Relaxed structures: In2SeS

In In2SeS, every In atom was replaced by Al or Ga. Each began in the structure of In2SeS, and the atoms and the lattice relaxed within its symmetry.

Ga2SeS (R3m), relaxed in PBE+D3(BJ) (VASP):
{"group": "R3m", "cell": {"a": 3.681, "c": 23.359}, "sites": [["Ga", "3a", 0, 0, 0.0504], ["Ga", "3a", 0, 0, 0.9457], ["S", "3a", 0, 0, 0.2341], ["Se", "3a", 0, 0, 0.4358]]}
